Computed properties of ZnYPd2 (P4/mmm)

This crystal was derived from MgYPd2 (P4/mmm) by replacing Mg by Zn.

The geometry is from r2SCAN (our DFT code, 500 eV cutoff) under symmetry constraints. Values from the hybrid HSE06 (our DFT code) follow a separate relaxation.

Computing times, on virtual CPUs of a shared AMD EPYC server
Method | k-points | One run
r2SCAN (our DFT code) | 12×12×6 | 40 s on 1 CPU
TM (VASP) | 12×12×6 | not given
r2SCAN+rVV10 (our DFT code) | 12×12×6 | 20 s on 1 CPU
HSE06 (our DFT code) | 10×10×5 | 36 s on 4 CPUs
HSEsol (our DFT code) | 10×10×5 | 27 s on 4 CPUs
One run is the wall time to compute the 4-atom cell from scratch, at fixed geometry with those k-points, plus any analysis of its bands, orbitals and charges, which differs between methods.

The plasma energy is the unscreened one, from the bands' slopes on the Fermi surface, which was sampled on a fine grid of its own, and not on the k-mesh. It is not the plasmon's energy, which is shifted by transitions between bands. Among metals that have been measured, Drude fits to optical data mostly come within 10% of such values for simple and noble metals. They are up to about 40% lower for transition metals and their compounds, and lower still for strongly correlated ones. The mean over directions is a root mean square. The product ρλ of resistivity and mean free path follows from the Fermi surface alone, which was sampled on a fine grid of its own, and not on the k-mesh. It assumes one mean free path λ for all electrons, and gives neither ρ nor λ by itself. The smaller it is, the less resistivity a thin film's or wire's surfaces add. As a guide to real films it is rough: among metals that have been measured, fits to resistivity against thickness match it for some, and are larger for most, at times tenfold. The mean over directions is a harmonic one. HSE06 tends to make a metal's bands too wide and its moments too large, so a GGA is often nearer to measurement.

Tetragonal, P4/mmm (No. 123), with a = 3.359 Å, c = 6.261 Å
Zn 1b (0, 0, 1/2)
Y 1a (0, 0, 0)
Pd 2h (1/2, 1/2, 0.283)

Property | r2SCAN | HSE06
Formation energy (eV/atom) | −0.712 | −0.851
Volume per atom (Å³) | 17.66 | 17.90
Drude plasma energy (mean over directions), in eV | 5.45 | n/a
Resistivity times mean free path, ρλ (mean over directions), in 10⁻¹⁶ Ω m² | 12.2 | n/a

It has no band gap in r2SCAN, and the states at the Fermi level are mainly Y d, Pd d and Pd s. It has none in HSE06 or HSEsol either.

At 0 K, PBEsol in our DFT code finds an imaginary vibration in a supercell of 128 atoms, which may only come from too few k-points, though HSE06 finds no imaginary vibration at the zone centre.